Relaxed structures from a DFT study of N on O's site in LiNbO3 (R3c)

They can include metastable forms and reference structures, such as a clean host or a free molecule. Learned potentials proposed many of the starting structures, and made any amorphous part.

A periodic cell (Li16NNb16O47, net moment 1 μB), relaxed in HSE06:
80
Lattice="-5.1376 -8.8986 0 -10.2753 0 0 -5.1376 -2.9662 -9.2559" pbc="T T T"
Nb -15.41 -5.96 -8.568
Nb -17.978 -10.374 -8.539
Nb -12.837 -10.387 -8.537
Nb -10.269 -5.93 -8.545
O -14.473 -10.603 -7.665
O -9.342 -10.591 -7.673
O -17.343 -8.858 -7.659
O -14.403 -7.253 -7.67
O -9.261 -7.234 -7.663
O -11.902 -6.166 -7.667
O -6.759 -6.141 -7.68
O -14.753 -4.419 -7.706
O -9.646 -4.413 -7.662
O -11.845 -2.791 -7.659
O -6.704 -2.821 -7.683
O -12.189 -8.886 -7.648
Li -15.41 -8.906 -6.953
Li -10.222 -8.872 -6.995
Li -12.826 -4.463 -6.971
Li -7.712 -4.461 -6.953
Nb -5.129 -3.03 -6.278
Nb -12.849 -7.429 -6.233
Nb -7.698 -7.407 -6.219
Nb -10.277 -2.963 -6.224
O -16.056 -10.343 -5.352
O -13.853 -8.729 -5.351
O -11.208 -7.645 -5.352
O -13.47 -5.908 -5.352
O -8.331 -5.876 -5.358
O -11.28 -4.28 -5.352
N -10.936 -10.336 -5.334
O -8.68 -8.688 -5.327
O -16.333 -7.617 -5.344
O -6.129 -4.305 -5.35
O -13.79 -3.2 -5.348
O -8.652 -3.181 -5.341
Li -7.728 -10.375 -4.659
Li -15.403 -5.936 -4.631
Li -10.255 -5.936 -4.635
Li -7.767 -1.492 -4.604
Nb -15.419 -8.893 -3.917
Nb -10.31 -8.889 -3.899
Nb -12.841 -4.451 -3.912
Nb -7.699 -4.437 -3.914
O -11.92 -9.067 -2.981
O -6.783 -9.115 -3.044
O -14.785 -7.381 -3.028
O -9.633 -7.327 -3.045
O -11.847 -5.756 -3.027
O -6.71 -5.752 -3.025
O -4.202 -4.673 -3.039
O -9.331 -4.646 -3.034
O -12.218 -2.926 -3.041
O -7.065 -2.911 -3.045
O -9.278 -1.302 -3.036
O -4.17 -1.314 -3.049
Li -12.855 -7.397 -2.309
Li -7.71 -7.413 -2.343
Li -10.272 -2.971 -2.333
Li -5.14 -2.976 -2.325
Nb -10.261 -5.943 -1.608
Nb -5.14 -5.93 -1.599
Nb -7.707 -1.472 -1.596
Nb -2.571 -1.48 -1.607
O -13.484 -8.861 -0.711
O -8.349 -8.86 -0.734
O -11.273 -7.233 -0.716
O -6.141 -7.245 -0.725
O -13.782 -6.143 -0.716
O -8.639 -6.146 -0.705
O -10.901 -4.404 -0.737
O -5.771 -4.411 -0.724
O -8.708 -2.797 -0.738
O -3.578 -2.791 -0.732
O -11.221 -1.696 -0.729
O -6.08 -1.695 -0.706
Li -15.41 -8.899 -0.028
Li -10.276 -8.896 -0.007
Li -12.836 -4.444 -0.021
Li -7.699 -4.442 -0.024

A periodic cell (Li16NNb16O47, charge -1), relaxed in HSE06:
80
Lattice="-5.1376 -8.8986 0 -10.2753 0 0 -5.1376 -2.9662 -9.2559" pbc="T T T"
Li -15.407 -2.985 -9.236
Nb -15.401 -5.946 -8.555
Nb -17.972 -10.379 -8.545
Nb -12.84 -10.379 -8.545
Nb -10.27 -5.936 -8.534
O -14.478 -10.603 -7.671
O -9.328 -10.602 -7.685
O -17.338 -8.863 -7.663
O -12.207 -8.862 -7.668
O -14.405 -7.267 -7.675
O -9.281 -7.251 -7.656
O -6.776 -6.159 -7.688
O -11.912 -6.144 -7.667
O -14.758 -4.451 -7.705
O -9.633 -4.419 -7.657
O -11.838 -2.796 -7.667
O -6.704 -2.802 -7.684
Li -15.401 -8.899 -6.961
Li -7.671 -4.459 -6.958
Li -10.272 -8.921 -6.945
Li -12.876 -4.435 -6.948
Nb -12.842 -7.409 -6.223
Nb -7.7 -7.407 -6.224
Nb -10.276 -2.968 -6.224
Nb -5.172 -2.884 -6.189
O -16.051 -10.342 -5.353
O -13.496 -5.898 -5.354
O -8.337 -5.882 -5.364
O -11.267 -4.284 -5.353
N -10.892 -10.291 -5.325
O -13.849 -8.728 -5.349
O -8.667 -8.696 -5.324
O -16.333 -7.617 -5.345
O -11.221 -7.581 -5.345
O -6.17 -4.288 -5.344
O -13.748 -3.195 -5.341
O -8.654 -3.165 -5.339
Li -5.143 -5.909 -4.663
Li -12.866 -10.373 -4.629
Li -7.721 -10.385 -4.646
Li -10.258 -5.946 -4.615
Nb -10.318 -8.97 -3.946
Nb -15.41 -8.893 -3.916
Nb -12.863 -4.423 -3.931
Nb -7.68 -4.439 -3.927
O -9.667 -7.339 -3.059
O -9.329 -4.657 -3.057
O -11.931 -9.098 -2.995
O -6.767 -9.111 -3.035
O -14.774 -7.379 -3.03
O -6.707 -5.763 -3.028
O -11.867 -5.741 -3.041
O -4.214 -4.661 -3.034
O -12.207 -2.922 -3.031
O -7.068 -2.926 -3.022
O -9.28 -1.31 -3.035
O -4.128 -1.301 -2.998
Li -7.745 -7.421 -2.359
Li -12.836 -7.405 -2.327
Li -10.27 -2.995 -2.32
Li -5.134 -2.961 -2.329
Nb -10.265 -5.967 -1.653
Nb -5.139 -5.933 -1.6
Nb -7.708 -1.479 -1.595
Nb -2.569 -1.483 -1.598
O -10.887 -4.426 -0.762
O -13.49 -8.869 -0.714
O -8.338 -8.864 -0.72
O -11.288 -7.247 -0.731
O -6.132 -7.246 -0.722
O -8.638 -6.165 -0.728
O -13.78 -6.141 -0.721
O -5.775 -4.414 -0.718
O -8.701 -2.81 -0.742
O -3.57 -2.798 -0.716
O -11.209 -1.698 -0.728
O -6.075 -1.696 -0.707
Li -10.273 -8.892 -0.019
Li -7.721 -4.458 -0.02
Li -12.806 -4.449 -0.027

A periodic cell (Li16NNb16O47, charge +3), relaxed in HSE06:
80
Lattice="-5.1376 -8.8986 0 -10.2753 0 0 -5.1376 -2.9662 -9.2559" pbc="T T T"
Li -7.763 -7.423 -9.239
Li -10.371 -3.034 -9.236
Nb -13.081 -10.355 -8.809
Nb -17.953 -10.369 -8.558
Nb -10.246 -5.942 -8.564
Nb -15.409 -6.006 -8.537
O -14.522 -10.578 -7.665
O -9.334 -10.63 -7.698
O -14.358 -7.258 -7.663
O -9.203 -7.233 -7.694
O -11.884 -6.362 -7.668
O -14.729 -4.407 -7.659
O -9.701 -4.433 -7.65
O -11.849 -2.812 -7.689
O -17.354 -8.868 -7.636
O -6.723 -6.141 -7.593
O -6.851 -2.716 -7.443
O -11.928 -9.393 -7.295
Li -10.062 -8.876 -7.092
Li -12.699 -4.538 -7.051
Li -15.418 -8.891 -6.91
Li -7.789 -4.471 -6.868
N -11.804 -10.578 -6.473
Nb -5.01 -3.102 -6.379
Nb -7.717 -7.414 -6.215
Nb -10.324 -2.942 -6.224
Nb -12.826 -7.395 -6.145
O -8.832 -8.757 -5.377
O -13.89 -8.708 -5.358
O -11.357 -4.278 -5.379
O -16.076 -10.34 -5.331
O -16.389 -7.647 -5.309
O -13.472 -5.903 -5.315
O -8.332 -5.903 -5.334
O -6.125 -4.173 -5.328
O -8.735 -3.254 -5.314
O -13.798 -3.099 -5.259
O -11.211 -7.652 -5.239
Li -7.73 -10.309 -4.656
Li -10.263 -5.803 -4.728
Li -7.869 -1.514 -4.715
Li -5.163 -5.93 -4.595
Nb -15.41 -8.885 -3.907
Nb -12.852 -4.4 -3.922
Nb -7.685 -4.418 -3.906
Nb -10.162 -8.723 -3.789
O -11.841 -9.128 -3.08
O -6.668 -5.733 -3.053
O -7.061 -2.897 -3.051
O -9.254 -1.296 -3.056
O -4.134 -1.287 -3.055
O -6.78 -9.126 -3.007
O -14.794 -7.375 -3.019
O -11.803 -5.737 -3.011
O -9.32 -4.658 -2.992
O -4.168 -4.669 -3.031
O -12.172 -2.929 -2.973
O -9.492 -7.32 -2.877
Li -7.54 -7.385 -2.49
Li -12.874 -7.427 -2.353
Li -10.179 -2.924 -2.379
Li -5.133 -2.943 -2.355
Nb -5.135 -5.929 -1.587
Nb -10.374 -5.842 -1.64
Nb -7.69 -1.454 -1.633
Nb -2.51 -1.543 -1.627
O -13.427 -8.807 -0.784
O -8.373 -8.857 -0.652
O -11.232 -7.199 -0.714
O -6.187 -7.231 -0.73
O -13.781 -6.14 -0.705
O -10.944 -4.355 -0.679
O -5.772 -4.408 -0.733
O -3.576 -2.779 -0.731
O -8.751 -2.728 -0.734
O -6.098 -1.728 -0.691
O -8.636 -5.991 -0.597
O -11.242 -1.643 -0.642
Li -15.339 -8.839 -0.195
Li -7.682 -4.241 -0.139

A periodic cell (Li16NNb16O47, charge +5), relaxed in DD-RSH-CAM:
80
Lattice="-5.1376 -8.8986 0 -10.2753 0 0 -5.1376 -2.9662 -9.2559" pbc="T T T"
Li -7.79 -7.479 -9.2
Li -10.374 -3.051 -9.233
Nb -12.915 -10.679 -8.706
Nb -15.593 -5.948 -8.691
Nb -17.903 -10.398 -8.554
Nb -10.283 -5.929 -8.467
Li -9.994 -8.96 -8.248
O -9.32 -10.72 -7.722
O -14.5 -7.292 -7.661
O -11.774 -2.779 -7.664
O -14.422 -10.606 -7.612
O -17.426 -8.889 -7.593
O -9.254 -7.253 -7.643
O -6.751 -6.155 -7.613
O -14.628 -4.577 -7.583
O -9.687 -4.443 -7.587
O -6.671 -2.798 -7.639
O -11.882 -6.295 -7.469
O -12.062 -9.033 -7.27
Li -12.602 -4.435 -6.986
Li -15.513 -8.974 -6.936
Li -7.74 -4.465 -6.862
Nb -4.962 -3.248 -6.504
N -11.328 -9.268 -6.305
Nb -13.256 -7.22 -6.334
Nb -7.784 -7.437 -6.156
Nb -10.267 -2.901 -6.205
O -11.314 -8.346 -5.507
O -6.167 -4.151 -5.367
O -16.022 -10.304 -5.319
O -13.887 -8.623 -5.316
O -16.433 -7.638 -5.283
O -8.339 -5.89 -5.318
O -13.6 -5.808 -5.276
O -11.359 -4.188 -5.335
O -8.69 -3.181 -5.267
O -13.869 -3.094 -5.298
O -8.796 -8.722 -5.196
Li -17.965 -10.386 -4.789
Li -5.274 -5.892 -4.601
Li -13.128 -10.324 -4.454
Li -10.165 -5.522 -4.532
Nb -15.47 -8.855 -3.867
Nb -12.826 -4.45 -3.888
Nb -7.654 -4.377 -3.923
Nb -10.066 -8.851 -3.66
O -11.791 -9.145 -3.085
O -11.787 -5.732 -3.087
O -14.827 -7.357 -2.961
O -6.653 -5.688 -3.039
O -9.281 -4.683 -2.976
O -12.17 -2.921 -2.958
O -7.08 -2.884 -3.012
O -9.257 -1.236 -3.016
O -6.779 -9.115 -2.946
O -9.528 -7.342 -2.855
O -4.154 -4.632 -2.937
O -4.118 -1.387 -2.914
Li -10.144 -2.946 -2.52
Li -12.819 -7.455 -2.355
Li -7.556 -7.344 -2.42
Li -5.179 -2.976 -2.26
Nb -5.121 -5.879 -1.654
Nb -2.529 -1.645 -1.63
Nb -7.704 -1.491 -1.569
Nb -10.203 -5.895 -1.536
O -13.39 -8.828 -0.759
O -8.389 -8.93 -0.676
O -11.285 -7.167 -0.713
O -10.951 -4.367 -0.683
O -8.736 -2.767 -0.728
O -6.204 -7.127 -0.623
O -13.887 -6.157 -0.581
O -8.669 -6.099 -0.555
O -5.747 -4.439 -0.621
O -3.541 -2.783 -0.636
O -6.105 -1.777 -0.63
O -11.202 -1.625 -0.611
Li -15.318 -8.74 -0.306
Li -7.693 -4.378 -0.342

A periodic cell (Li16NNb16O47, charge +4, net moment 1 μB), relaxed in DD-RSH-CAM:
80
Lattice="-5.1376 -8.8986 0 -10.2753 0 0 -5.1376 -2.9662 -9.2559" pbc="T T T"
Li -7.793 -7.444 -9.234
Li -10.416 -3.067 -9.21
Nb -13.141 -10.373 -8.923
Nb -15.415 -6.084 -8.568
Nb -10.244 -5.951 -8.555
Nb -17.971 -10.374 -8.536
O -14.495 -10.611 -7.692
O -14.355 -7.268 -7.656
O -9.19 -7.217 -7.686
O -11.836 -2.784 -7.68
O -9.334 -10.651 -7.625
O -17.387 -8.876 -7.63
O -11.867 -6.382 -7.646
O -6.695 -6.158 -7.592
O -14.664 -4.49 -7.604
O -9.726 -4.446 -7.639
O -6.782 -2.616 -7.47
O -12.01 -9.375 -7.309
Li -10.041 -8.829 -7.061
Li -12.592 -4.56 -7.084
Li -15.416 -8.922 -6.899
Li -7.796 -4.496 -6.849
N -11.778 -10.49 -6.632
Nb -4.899 -3.219 -6.399
Nb -7.706 -7.407 -6.211
Nb -10.303 -2.938 -6.218
Nb -12.841 -7.378 -6.121
O -8.826 -8.704 -5.355
O -11.33 -4.257 -5.364
O -6.108 -4.122 -5.357
O -16.04 -10.339 -5.336
O -13.883 -8.699 -5.334
O -16.4 -7.661 -5.296
O -13.452 -5.891 -5.286
O -8.295 -5.882 -5.342
O -8.693 -3.215 -5.335
O -11.232 -7.696 -5.246
O -13.764 -3.129 -5.249
Li -10.239 -5.804 -4.788
Li -7.724 -10.278 -4.663
Li -5.18 -5.945 -4.553
Li -7.916 -1.484 -4.549
Nb -15.419 -8.883 -3.905
Nb -12.843 -4.407 -3.905
Nb -7.707 -4.398 -3.903
Nb -10.176 -8.725 -3.777
O -6.659 -5.691 -3.067
O -4.128 -1.276 -3.077
O -11.835 -9.136 -3.049
O -6.77 -9.142 -3.006
O -14.834 -7.374 -3.005
O -11.8 -5.741 -3.008
O -4.14 -4.68 -3.014
O -9.314 -4.65 -3.002
O -12.175 -2.934 -2.952
O -7.097 -2.881 -3.042
O -9.251 -1.269 -3.035
O -9.516 -7.312 -2.878
Li -7.534 -7.373 -2.627
Li -10.15 -2.917 -2.395
Li -5.148 -2.931 -2.36
Li -12.919 -7.449 -2.327
Nb -10.399 -5.869 -1.663
Nb -5.153 -5.921 -1.586
Nb -2.504 -1.572 -1.636
Nb -7.693 -1.454 -1.606
O -13.424 -8.816 -0.753
O -8.41 -8.864 -0.695
O -11.258 -7.168 -0.701
O -6.226 -7.208 -0.725
O -13.831 -6.175 -0.679
O -10.937 -4.365 -0.687
O -5.76 -4.407 -0.727
O -3.592 -2.763 -0.728
O -8.763 -2.724 -0.723
O -6.125 -1.747 -0.661
O -8.666 -5.985 -0.623
O -11.268 -1.638 -0.618
Li -15.364 -8.823 -0.332
Li -7.665 -4.232 -0.151

A periodic cell (Li16NNb16O47, charge +3, net moment 2 μB), relaxed in DD-RSH-CAM:
80
Lattice="-5.1376 -8.8986 0 -10.2753 0 0 -5.1376 -2.9662 -9.2559" pbc="T T T"
Nb -12.925 -10.718 -8.741
Nb -17.939 -10.372 -8.563
Nb -15.4 -6.086 -8.582
Nb -10.256 -5.939 -8.551
O -6.683 -2.956 -7.817
O -9.321 -10.677 -7.701
O -14.336 -7.275 -7.663
O -9.183 -7.204 -7.705
O -11.8 -2.774 -7.688
O -14.4 -10.627 -7.619
O -17.392 -8.887 -7.619
O -11.872 -6.356 -7.629
O -6.691 -6.177 -7.601
O -14.647 -4.506 -7.636
O -9.71 -4.442 -7.637
Li -9.856 -8.89 -7.16
Li -12.655 -4.479 -7.058
O -11.87 -9.358 -7.01
Li -15.354 -8.936 -6.925
Li -7.74 -4.476 -6.924
Nb -5.011 -3.223 -6.474
Nb -7.703 -7.377 -6.211
Nb -10.301 -2.927 -6.207
N -11.44 -10.048 -6.077
Nb -12.854 -7.3 -6.093
O -8.847 -8.688 -5.397
O -11.366 -4.231 -5.373
O -6.172 -4.164 -5.385
O -16.038 -10.317 -5.338
O -13.88 -8.644 -5.318
O -16.407 -7.638 -5.285
O -8.321 -5.876 -5.342
O -13.539 -5.828 -5.289
O -8.707 -3.206 -5.302
O -13.883 -3.116 -5.319
O -11.275 -7.513 -5.164
Li -7.782 -10.336 -4.743
Li -10.277 -5.783 -4.669
Li -5.209 -5.9 -4.559
Li -7.936 -1.471 -4.507
Nb -15.436 -8.86 -3.889
Nb -12.843 -4.454 -3.884
Nb -7.702 -4.407 -3.912
Nb -10.204 -8.739 -3.83
O -11.846 -9.152 -3.066
O -6.673 -5.701 -3.054
O -4.142 -1.269 -3.113
O -6.774 -9.1 -2.983
O -14.827 -7.36 -2.986
O -11.828 -5.688 -3.004
O -9.313 -4.689 -2.989
O -4.18 -4.657 -2.993
O -12.188 -2.898 -3.027
O -7.098 -2.892 -3.048
O -9.268 -1.265 -3.036
O -9.545 -7.337 -2.903
Li -7.581 -7.365 -2.455
Li -10.191 -2.944 -2.387
Li -5.151 -2.929 -2.383
Li -12.843 -7.405 -2.324
Nb -2.512 -1.61 -1.687
Nb -5.14 -5.896 -1.582
Nb -7.703 -1.469 -1.608
Nb -10.204 -5.918 -1.542
O -13.434 -8.837 -0.758
O -8.443 -8.917 -0.737
O -11.275 -7.2 -0.725
O -6.22 -7.176 -0.677
O -13.819 -6.154 -0.678
O -10.909 -4.4 -0.667
O -5.779 -4.41 -0.704
O -8.741 -2.761 -0.736
O -3.604 -2.771 -0.745
O -11.253 -1.722 -0.702
O -6.119 -1.739 -0.672
O -8.653 -6.113 -0.569
Li -15.381 -8.855 -0.203
Li -7.688 -4.334 -0.12
Li -2.63 -4.465 -0.002
Li -5.272 -0.068 -0.011

A periodic cell (Li16NNb16O47, charge +2, net moment 1 μB), relaxed in DD-RSH-CAM:
80
Lattice="-5.1376 -8.8986 0 -10.2753 0 0 -5.1376 -2.9662 -9.2559" pbc="T T T"
Nb -12.879 -10.678 -8.671
Nb -17.934 -10.368 -8.565
Nb -15.384 -6.037 -8.567
Nb -10.26 -5.941 -8.56
O -6.717 -2.981 -7.788
O -9.298 -10.668 -7.734
O -14.333 -7.269 -7.674
O -9.193 -7.206 -7.714
O -11.879 -6.367 -7.664
O -14.737 -4.443 -7.671
O -11.797 -2.775 -7.685
O -14.403 -10.602 -7.62
O -17.37 -8.875 -7.635
O -6.703 -6.181 -7.634
O -9.71 -4.439 -7.647
Li -9.895 -8.898 -7.139
Li -12.743 -4.453 -7.023
O -11.814 -9.445 -6.861
Li -15.371 -8.917 -6.933
Li -7.748 -4.496 -6.926
Nb -5.077 -3.121 -6.385
Nb -7.692 -7.383 -6.222
Nb -10.303 -2.934 -6.209
Nb -12.839 -7.335 -6.122
N -11.191 -10.111 -5.901
O -8.798 -8.681 -5.411
O -8.311 -5.869 -5.359
O -11.354 -4.23 -5.365
O -16.041 -10.319 -5.342
O -13.892 -8.644 -5.313
O -16.389 -7.628 -5.299
O -13.514 -5.839 -5.319
O -6.168 -4.188 -5.348
O -8.702 -3.203 -5.314
O -13.868 -3.114 -5.319
O -11.267 -7.463 -5.192
Li -7.769 -10.329 -4.71
Li -13.026 -10.354 -4.563
Li -5.186 -5.904 -4.572
Li -10.266 -5.823 -4.632
Nb -15.435 -8.867 -3.896
Nb -10.282 -8.809 -3.919
Nb -12.853 -4.453 -3.898
Nb -7.705 -4.422 -3.909
O -11.897 -9.148 -3.067
O -4.175 -1.271 -3.126
O -6.792 -9.099 -3.008
O -14.834 -7.366 -2.983
O -9.636 -7.357 -2.979
O -11.851 -5.682 -3
O -6.698 -5.72 -3.034
O -9.326 -4.692 -3.013
O -4.198 -4.669 -3.019
O -12.221 -2.892 -3.036
O -7.1 -2.903 -3.045
O -9.283 -1.275 -3.042
Li -7.669 -7.391 -2.432
Li -10.224 -2.961 -2.355
Li -5.153 -2.942 -2.37
Li -12.842 -7.4 -2.319
Nb -2.528 -1.574 -1.685
Nb -10.206 -5.935 -1.564
Nb -5.136 -5.906 -1.583
Nb -7.703 -1.461 -1.617
O -13.436 -8.835 -0.764
O -3.612 -2.756 -0.753
O -8.386 -8.882 -0.722
O -11.271 -7.214 -0.732
O -13.801 -6.14 -0.701
O -10.874 -4.403 -0.686
O -5.771 -4.399 -0.729
O -8.74 -2.753 -0.74
O -11.26 -1.729 -0.728
O -6.119 -1.727 -0.685
O -6.183 -7.161 -0.624
O -8.639 -6.121 -0.615
Li -7.699 -4.329 -0.159
Li -15.353 -8.889 -0.101
Li -2.586 -4.449 -0.009
Li -5.229 -0.05 -0.019

A periodic cell (Li16NNb16O47, charge +1), relaxed in DD-RSH-CAM:
80
Lattice="-5.1376 -8.8986 0 -10.2753 0 0 -5.1376 -2.9662 -9.2559" pbc="T T T"
Nb -12.851 -10.606 -8.605
Nb -17.935 -10.371 -8.576
Nb -10.257 -5.952 -8.554
Nb -15.369 -5.962 -8.53
O -9.293 -10.687 -7.767
O -6.747 -2.987 -7.782
O -14.332 -7.252 -7.672
O -9.213 -7.224 -7.703
O -11.884 -6.35 -7.676
O -6.719 -6.193 -7.655
O -11.804 -2.782 -7.69
O -14.428 -10.61 -7.635
O -17.364 -8.878 -7.642
O -14.794 -4.417 -7.643
O -9.706 -4.446 -7.645
Li -9.975 -8.958 -7.056
O -11.851 -9.413 -6.978
Li -12.824 -4.413 -6.981
Li -15.384 -8.902 -6.945
Li -7.734 -4.511 -6.918
Nb -5.164 -2.969 -6.302
Nb -7.686 -7.395 -6.228
Nb -10.308 -2.944 -6.216
Nb -12.829 -7.361 -6.148
N -11.216 -10.168 -5.918
O -8.759 -8.69 -5.393
O -8.322 -5.889 -5.363
O -11.368 -4.227 -5.366
O -16.042 -10.324 -5.349
O -13.891 -8.654 -5.324
O -16.375 -7.63 -5.311
O -13.491 -5.864 -5.326
O -6.193 -4.242 -5.331
O -8.718 -3.221 -5.316
O -13.901 -3.105 -5.282
O -11.247 -7.483 -5.216
Li -12.932 -10.376 -4.673
Li -7.765 -10.338 -4.677
Li -5.175 -5.89 -4.619
Li -10.268 -5.833 -4.61
Nb -15.418 -8.878 -3.902
Nb -10.278 -8.818 -3.936
Nb -12.863 -4.437 -3.902
Nb -7.673 -4.438 -3.926
O -11.896 -9.147 -3.073
O -4.176 -1.268 -3.108
O -6.781 -9.109 -3.018
O -14.821 -7.378 -2.989
O -9.646 -7.374 -2.992
O -11.852 -5.673 -3.006
O -6.701 -5.743 -3.021
O -9.319 -4.709 -3.021
O -4.207 -4.678 -3.023
O -12.237 -2.892 -3.029
O -7.09 -2.92 -3.042
O -9.278 -1.287 -3.049
Li -7.676 -7.409 -2.382
Li -5.14 -2.944 -2.352
Li -12.821 -7.394 -2.325
Li -10.23 -2.972 -2.341
Nb -2.534 -1.534 -1.657
Nb -10.204 -5.904 -1.563
Nb -5.13 -5.916 -1.588
Nb -7.691 -1.458 -1.634
O -13.428 -8.835 -0.78
O -8.345 -8.856 -0.714
O -11.266 -7.21 -0.741
O -13.788 -6.136 -0.715
O -10.861 -4.399 -0.694
O -5.767 -4.403 -0.733
O -3.604 -2.752 -0.746
O -8.738 -2.737 -0.732
O -11.253 -1.723 -0.721
O -6.111 -1.728 -0.7
O -6.164 -7.174 -0.637
O -8.629 -6.114 -0.613
Li -7.71 -4.313 -0.167
Li -15.342 -8.889 -0.049
Li -12.829 -4.442 -0.005
Li -5.19 -0.031 -0.025

A periodic cell (Li16NNb16O47, net moment 1 μB), relaxed in DD-RSH-CAM:
80
Lattice="-5.1376 -8.8986 0 -10.2753 0 0 -5.1376 -2.9662 -9.2559" pbc="T T T"
Nb -15.41 -5.962 -8.568
Nb -17.978 -10.375 -8.539
Nb -12.838 -10.388 -8.537
Nb -10.27 -5.931 -8.544
O -14.459 -10.619 -7.662
O -9.327 -10.607 -7.671
O -17.365 -8.863 -7.656
O -14.397 -7.234 -7.668
O -9.255 -7.214 -7.661
O -11.888 -6.182 -7.665
O -6.744 -6.158 -7.678
O -14.771 -4.425 -7.708
O -9.667 -4.418 -7.66
O -11.838 -2.771 -7.657
O -6.697 -2.802 -7.681
O -12.21 -8.891 -7.646
Li -15.41 -8.906 -6.961
Li -10.221 -8.871 -7.006
Li -12.825 -4.464 -6.98
Li -7.712 -4.462 -6.962
Nb -5.127 -3.041 -6.284
Nb -12.847 -7.429 -6.232
Nb -7.699 -7.407 -6.218
Nb -10.277 -2.963 -6.223
O -8.31 -5.88 -5.355
O -16.036 -10.349 -5.349
N -10.922 -10.338 -5.331
O -13.859 -8.709 -5.348
O -8.687 -8.667 -5.324
O -11.222 -7.66 -5.349
O -16.347 -7.634 -5.341
O -13.449 -5.913 -5.35
O -11.287 -4.259 -5.349
O -6.134 -4.29 -5.35
O -13.806 -3.218 -5.346
O -8.666 -3.197 -5.339
Li -7.731 -10.375 -4.667
Li -15.403 -5.938 -4.639
Li -10.254 -5.934 -4.642
Li -7.771 -1.492 -4.609
Nb -15.42 -8.893 -3.917
Nb -10.308 -8.88 -3.891
Nb -12.842 -4.451 -3.911
Nb -7.698 -4.437 -3.914
O -11.906 -9.08 -2.976
O -6.769 -9.13 -3.041
O -14.806 -7.386 -3.026
O -9.651 -7.324 -3.038
O -11.84 -5.735 -3.024
O -6.703 -5.732 -3.023
O -9.315 -4.661 -3.03
O -4.188 -4.689 -3.037
O -12.24 -2.93 -3.039
O -7.085 -2.916 -3.043
O -9.272 -1.282 -3.033
O -4.165 -1.291 -3.045
Li -7.708 -7.412 -2.35
Li -12.855 -7.397 -2.317
Li -10.272 -2.971 -2.341
Li -5.14 -2.975 -2.333
Nb -10.262 -5.94 -1.604
Nb -5.14 -5.93 -1.599
Nb -7.707 -1.472 -1.595
Nb -2.571 -1.48 -1.606
O -13.463 -8.866 -0.708
O -8.328 -8.865 -0.731
O -11.279 -7.213 -0.714
O -6.146 -7.224 -0.722
O -13.796 -6.159 -0.714
O -8.653 -6.16 -0.703
O -10.882 -4.407 -0.733
O -5.75 -4.415 -0.722
O -8.715 -2.777 -0.736
O -3.584 -2.771 -0.729
O -11.235 -1.712 -0.727
O -6.094 -1.71 -0.704
Li -15.41 -8.9 -0.037
Li -10.276 -8.896 -0.015
Li -12.837 -4.444 -0.028
Li -7.698 -4.441 -0.032

A periodic cell (Li16NNb16O47, charge -1), relaxed in DD-RSH-CAM:
80
Lattice="-5.1376 -8.8986 0 -10.2753 0 0 -5.1376 -2.9662 -9.2559" pbc="T T T"
Li -15.406 -2.987 -9.239
Nb -15.399 -5.946 -8.555
Nb -17.971 -10.38 -8.548
Nb -12.842 -10.378 -8.548
Nb -10.272 -5.935 -8.533
O -14.463 -10.619 -7.667
O -9.315 -10.618 -7.68
O -17.36 -8.868 -7.661
O -12.229 -8.866 -7.666
O -14.398 -7.25 -7.673
O -9.276 -7.231 -7.652
O -11.898 -6.16 -7.666
O -6.762 -6.177 -7.685
O -14.774 -4.461 -7.712
O -9.653 -4.423 -7.656
O -11.83 -2.774 -7.665
O -6.697 -2.781 -7.681
Li -15.401 -8.899 -6.968
Li -10.274 -8.921 -6.951
Li -7.667 -4.461 -6.962
Li -12.879 -4.432 -6.953
Nb -12.845 -7.405 -6.225
Nb -7.699 -7.406 -6.225
Nb -10.277 -2.969 -6.224
Nb -5.171 -2.89 -6.195
O -16.029 -10.345 -5.351
O -13.478 -5.9 -5.353
O -8.315 -5.888 -5.362
O -11.274 -4.263 -5.351
N -10.873 -10.305 -5.323
O -13.855 -8.707 -5.346
O -8.676 -8.679 -5.323
O -16.347 -7.633 -5.343
O -11.237 -7.597 -5.342
O -6.178 -4.267 -5.339
O -13.765 -3.21 -5.338
O -8.665 -3.181 -5.337
Li -7.722 -10.387 -4.652
Li -5.144 -5.907 -4.672
Li -12.868 -10.373 -4.636
Li -10.258 -5.949 -4.62
Nb -10.317 -8.962 -3.936
Nb -15.412 -8.892 -3.915
Nb -12.863 -4.423 -3.93
Nb -7.678 -4.44 -3.925
O -9.683 -7.339 -3.056
O -9.316 -4.674 -3.056
O -11.915 -9.114 -2.991
O -6.756 -9.126 -3.035
O -14.795 -7.382 -3.028
O -11.857 -5.723 -3.041
O -6.697 -5.743 -3.026
O -4.2 -4.675 -3.032
O -12.232 -2.925 -3.03
O -7.087 -2.929 -3.021
O -9.271 -1.289 -3.035
O -4.124 -1.277 -2.993
Li -7.745 -7.418 -2.365
Li -12.835 -7.405 -2.335
Li -10.272 -2.997 -2.327
Li -5.134 -2.96 -2.334
Nb -10.264 -5.965 -1.65
Nb -5.14 -5.933 -1.6
Nb -7.707 -1.481 -1.593
Nb -2.568 -1.484 -1.596
O -10.87 -4.426 -0.762
O -13.467 -8.873 -0.712
O -8.317 -8.868 -0.717
O -11.293 -7.228 -0.731
O -6.138 -7.225 -0.718
O -13.793 -6.159 -0.72
O -8.653 -6.181 -0.727
O -5.751 -4.418 -0.716
O -8.709 -2.792 -0.742
O -3.578 -2.777 -0.713
O -11.222 -1.716 -0.727
O -6.088 -1.712 -0.705
Li -10.273 -8.892 -0.025
Li -7.721 -4.459 -0.027
Li -12.807 -4.449 -0.033
